Relaxed structures: ZrFe

One point defect at a time was put into ZrFe: Fe vacancy; Fe-on-Zr antisite; H interstitial. The perfect cell has 32 atoms. Its lattice was held, and the atoms relaxed.

ZrFe (Pm-3m), relaxed in r2SCAN:
{"group": "Pm-3m", "cell": {"a": 3.158}, "sites": [["Fe", "1b", 0.5, 0.5, 0.5], ["Zr", "1a", 0, 0, 0]]}

ZrFe (Pm-3m), relaxed in PBEsol:
{"group": "Pm-3m", "cell": {"a": 3.125}, "sites": [["Fe", "1b", 0.5, 0.5, 0.5], ["Zr", "1a", 0, 0, 0]]}

A neutral Fe vacancy in ZrFe (Pm-3m), 32-atom cell, spin-polarized, relaxed in r2SCAN:
{"group": "Fm-3m", "cell": {"a": 12.634}, "sites": [["Fe", "4a", 0, 0, 0], ["Fe", "8c", 0.25, 0.25, 0.25], ["Fe", "24d", 0, 0.25, 0.25], ["Fe", "24e", 0, 0, 0.2475], ["Zr", "32f", 0.1231, 0.1231, 0.3769], ["Zr", "32f", 0.1253, 0.1253, 0.1253]]}

A neutral Fe vacancy in ZrFe (Pm-3m), 32-atom cell, spin-polarized, relaxed in PBEsol:
{"group": "Fm-3m", "cell": {"a": 12.499}, "sites": [["Fe", "4a", 0, 0, 0], ["Fe", "8c", 0.25, 0.25, 0.25], ["Fe", "24d", 0, 0.25, 0.25], ["Fe", "24e", 0, 0, 0.2482], ["Zr", "32f", 0.1229, 0.1229, 0.3771], ["Zr", "32f", 0.1254, 0.1254, 0.1254]]}

A neutral Fe-on-Zr antisite in ZrFe (Pm-3m), 32-atom cell, spin-polarized, relaxed in r2SCAN:
{"group": "Fm-3m", "cell": {"a": 12.634}, "sites": [["Fe", "4a", 0, 0, 0], ["Fe", "32f", 0.1212, 0.1212, 0.1212], ["Fe", "32f", 0.125, 0.125, 0.375], ["Zr", "4b", 0, 0, 0.5], ["Zr", "8c", 0.25, 0.25, 0.25], ["Zr", "24d", 0, 0.25, 0.25], ["Zr", "24e", 0, 0, 0.2459]]}

A neutral Fe-on-Zr antisite in ZrFe (Pm-3m), 32-atom cell, spin-polarized, relaxed in PBEsol:
{"group": "Fm-3m", "cell": {"a": 12.499}, "sites": [["Fe", "4a", 0, 0, 0], ["Fe", "32f", 0.1236, 0.1236, 0.1236], ["Fe", "32f", 0.1251, 0.1251, 0.3749], ["Zr", "4b", 0, 0, 0.5], ["Zr", "8c", 0.25, 0.25, 0.25], ["Zr", "24d", 0, 0.25, 0.25], ["Zr", "24e", 0, 0, 0.243]]}

A neutral H interstitial in ZrFe (Pm-3m), 32-atom cell, spin-polarized, relaxed in r2SCAN:
{"group": "I4/mmm", "cell": {"a": 8.933, "c": 12.634}, "sites": [["Fe", "4e", 0, 0, 0.1254], ["Fe", "4e", 0, 0, 0.3667], ["Fe", "8g", 0, 0.5, 0.1242], ["Fe", "16m", 0.2494, 0.2494, 0.3753], ["H", "2b", 0, 0, 0.5], ["Zr", "8i", 0, 0.2494, 0], ["Zr", "8j", 0, 0.2523, 0.5], ["Zr", "16n", 0, 0.2505, 0.2492]]}

A neutral H interstitial in ZrFe (Pm-3m), 32-atom cell, spin-polarized, relaxed in PBEsol:
{"group": "I4/mmm", "cell": {"a": 8.838, "c": 12.499}, "sites": [["Fe", "4e", 0, 0, 0.1246], ["Fe", "4e", 0, 0, 0.3669], ["Fe", "8g", 0, 0.5, 0.1247], ["Fe", "16m", 0.2495, 0.2495, 0.3749], ["H", "2b", 0, 0, 0.5], ["Zr", "8i", 0, 0.2494, 0], ["Zr", "8j", 0, 0.253, 0.5], ["Zr", "16n", 0, 0.2505, 0.2491]]}
